Relaxed structures: AuIn2

Films of AuIn2 with (100) faces were cut to different thicknesses. Each has the bulk's composition, and bare surfaces. The in-plane lattice was held at the bulk's, and all atoms relaxed.

AuIn2 (P4/nmm), relaxed in PBE (VASP):
{"group": "P4/nmm", "origin": 2, "cell": {"a": 3.693, "c": 10.642}, "sites": [["Au", "2c", 0.25, 0.25, 0.4251], ["In", "2c", 0.25, 0.25, 0.0993], ["In", "2c", 0.25, 0.25, 0.7028]]}

The (100) surface of AuIn2 (P4/nmm), 3.5 Å film, relaxed in PBE (VASP):
6
Lattice="3.6907 0 0 0 10.6473 0 0 0 14.7708" pbc="T T F"
In 0.923 4.468 5.436
In 0.923 9.458 6.896
Au 0.923 6.744 7.292
Au 2.768 3.903 7.479
In 2.768 1.189 7.874
In 2.768 6.179 9.334

The (100) surface of AuIn2 (P4/nmm), 5.3 Å film, relaxed in PBE (VASP):
9
Lattice="3.6907 0 0 0 10.6473 0 0 0 16.5415" pbc="T T F"
In 0.923 3.351 6.301
In 0.923 9.298 6.297
Au 0.923 6.255 6.483
In 2.768 1.072 8.271
Au 2.768 4.43 8.271
In 2.768 7.429 8.271
Au 0.923 6.255 10.059
In 0.923 3.351 10.241
In 0.923 9.298 10.244

The (100) surface of AuIn2 (P4/nmm), 7.1 Å film, relaxed in PBE (VASP):
12
Lattice="3.6907 0 0 0 10.6473 0 0 0 18.3123" pbc="T T F"
In 0.923 2.814 6.218
In 0.923 9.915 6.188
Au 0.923 5.466 7.477
In 2.768 7.613 7.598
In 2.768 0.797 8.304
Au 2.768 3.548 8.436
Au 0.923 7.1 9.876
In 0.923 9.85 10.008
In 0.923 3.035 10.714
Au 2.768 5.181 10.835
In 2.768 0.732 12.124
In 2.768 7.834 12.094

The (100) surface of AuIn2 (P4/nmm), 8.9 Å film, relaxed in PBE (VASP):
15
Lattice="3.6907 0 0 0 10.6473 0 0 0 20.0831" pbc="T T F"
In 0.923 3.606 6.036
In 0.923 9.266 6.445
Au 0.923 6.359 6.611
In 2.768 1.227 7.647
Au 2.768 4.247 8.22
In 2.768 7.391 8.478
In 0.923 2.756 10.042
Au 0.923 5.72 10.042
In 0.923 10.015 10.042
In 2.768 7.391 11.605
Au 2.768 4.247 11.864
In 2.768 1.227 12.436
Au 0.923 6.359 13.472
In 0.923 9.266 13.638
In 0.923 3.606 14.047
